Relaxed structures: HfPdSi

Biaxial strain was applied to HfPdSi in the (001) plane. Positive strain is tensile. The atoms and the rest of the lattice relaxed, so that the only stress is the imposed one.

HfPdSi (Pnma), -3% biaxial strain in the (001) plane, relaxed in r2SCAN (VASP):
{"group": "Pnma", "cell": {"a": 6.366, "b": 3.754, "c": 7.734}, "sites": [["Hf", "4c", 0.0315, 0.25, 0.8231], ["Pd", "4c", 0.1435, 0.25, 0.435], ["Si", "4c", 0.2408, 0.75, 0.6249]]}

HfPdSi (Pnma), -3% biaxial strain in the (001) plane, relaxed in PBEsol (GPAW):
{"group": "Pnma", "cell": {"a": 6.335, "b": 3.744, "c": 7.712}, "sites": [["Hf", "4c", 0.0318, 0.25, 0.8232], ["Pd", "4c", 0.1435, 0.25, 0.4355], ["Si", "4c", 0.2402, 0.75, 0.625]]}

HfPdSi (Pnma), -1.5% biaxial strain in the (001) plane, relaxed in r2SCAN (VASP):
{"group": "Pnma", "cell": {"a": 6.465, "b": 3.812, "c": 7.638}, "sites": [["Hf", "4c", 0.0294, 0.25, 0.8217], ["Pd", "4c", 0.143, 0.25, 0.4364], ["Si", "4c", 0.2415, 0.75, 0.6246]]}

HfPdSi (Pnma), -1.5% biaxial strain in the (001) plane, relaxed in PBEsol (GPAW):
{"group": "Pnma", "cell": {"a": 6.433, "b": 3.801, "c": 7.617}, "sites": [["Hf", "4c", 0.0296, 0.25, 0.8221], ["Pd", "4c", 0.1432, 0.25, 0.437], ["Si", "4c", 0.2405, 0.75, 0.6247]]}

HfPdSi (Pnma), +1.5% biaxial strain in the (001) plane, relaxed in r2SCAN (VASP):
{"group": "Pnma", "cell": {"a": 6.662, "b": 3.928, "c": 7.476}, "sites": [["Hf", "4c", 0.0251, 0.25, 0.8193], ["Pd", "4c", 0.1426, 0.25, 0.439], ["Si", "4c", 0.242, 0.75, 0.6232]]}

HfPdSi (Pnma), +1.5% biaxial strain in the (001) plane, relaxed in PBEsol (GPAW):
{"group": "Pnma", "cell": {"a": 6.629, "b": 3.917, "c": 7.452}, "sites": [["Hf", "4c", 0.0251, 0.25, 0.8197], ["Pd", "4c", 0.1424, 0.25, 0.4395], ["Si", "4c", 0.2409, 0.75, 0.6235]]}

HfPdSi (Pnma), +3% biaxial strain in the (001) plane, relaxed in r2SCAN (VASP):
{"group": "Pnma", "cell": {"a": 6.76, "b": 3.986, "c": 7.403}, "sites": [["Hf", "4c", 0.0227, 0.25, 0.818], ["Pd", "4c", 0.1425, 0.25, 0.44], ["Si", "4c", 0.2423, 0.75, 0.6223]]}

HfPdSi (Pnma), +3% biaxial strain in the (001) plane, relaxed in PBEsol (GPAW):
{"group": "Pnma", "cell": {"a": 6.727, "b": 3.975, "c": 7.379}, "sites": [["Hf", "4c", 0.0225, 0.25, 0.8186], ["Pd", "4c", 0.1423, 0.25, 0.4405], ["Si", "4c", 0.2409, 0.75, 0.6226]]}

HfPdSi (Pnma), +3% biaxial strain in the (001) plane, other dimensions held, relaxed in r2SCAN (VASP):
{"group": "Pnma", "cell": {"a": 6.76, "b": 3.986, "c": 7.554}, "sites": [["Hf", "4c", 0.0248, 0.25, 0.8184], ["Pd", "4c", 0.1423, 0.25, 0.439], ["Si", "4c", 0.2427, 0.75, 0.6227]]}

HfPdSi (Pnma), +3% biaxial strain in the (001) plane, other dimensions held, relaxed in PBEsol (GPAW):
{"group": "Pnma", "cell": {"a": 6.727, "b": 3.975, "c": 7.531}, "sites": [["Hf", "4c", 0.0246, 0.25, 0.8188], ["Pd", "4c", 0.1421, 0.25, 0.4396], ["Si", "4c", 0.2414, 0.75, 0.623]]}
